Computed properties of Pb6S3SeTe2 (Cm)

This crystal was modelled from Cd6S3SeTe2 (Cm; itself made from CdS by substitution) by replacing Cd by Pb.

Method
We optimised the atoms and lattice with plane-wave PBEsol in Quantum ESPRESSO, keeping the symmetry. We then ran the hybrid HSE06 (VASP) and r2SCAN (VASP) on the result.

Computing times, on virtual CPUs of a shared Intel Xeon server
Method | k-points | One run
PBEsol (Quantum ESPRESSO) | 6×6×3 | 7.2 min on 8 CPUs
r2SCAN (VASP) | 6×6×3 | not given
mTASK (VASP) | 6×6×3 | not given
r2SCANh (VASP) | 3×3×2 | not given
HSE06 (VASP) | 3×3×2 | not given
One run is the wall time to compute the 12-atom cell from scratch, at fixed geometry with those k-points, plus any analysis of its bands, orbitals and charges, which differs between methods.

The cell's proportions changed by 53% as it relaxed. A machine-learned potential finds that this structure, once disturbed, distorts and gains at least 71 meV per atom. Spin-orbit coupling is left out of the properties listed below, though the crystal holds Pb and Te. The formation energy's elemental references include the S8 molecule.

Structure
data_Pb6S3SeTe2
_symmetry_space_group_name_H-M 'Cm'
_symmetry_Int_Tables_number 8
_cell_length_a 15.857
_cell_length_b 4.502
_cell_length_c 11.78
_cell_angle_alpha 90
_cell_angle_beta 97.18
_cell_angle_gamma 90
loop_
_atom_site_label
_atom_site_fract_x
_atom_site_fract_y
_atom_site_fract_z
S1 0.5321 0 0.8732
S2 0.8631 0 0.1926
S3 0.2561 0 0.918
Se1 0.1925 0 0.539
Pb1 0.0326 0 0.3724
Pb2 0.4177 0 0.0795
Pb3 0.372 0 0.7333
Pb4 0.7582 0 0.4223
Pb5 0.7111 0 0.0338
Pb6 0.0971 0 0.7701
Te1 0.594 0 0.2326
Te2 0.9276 0 0.5873

Properties
Property | Method and value
Band gap (eV) | PBEsol gives 0.68, HSE06 gives 1.13, r2SCAN gives 0.84
Formation energy (eV/atom) | PBEsol gives −0.340
Volume per atom (Å³) | PBEsol gives 34.77
Harmonic-mean electron mass (m_e) | PBEsol gives 0.473

In PBEsol the gap is indirect; the valence edge is mainly Te p, S p and Pb s; the conduction edge is mainly Pb p. mTASK in the program VASP disagrees on the band gap, giving 1.88 eV. The machine-learned potential PET-MAD-S 1.6 has no result, as it relaxes the crystal to another structure.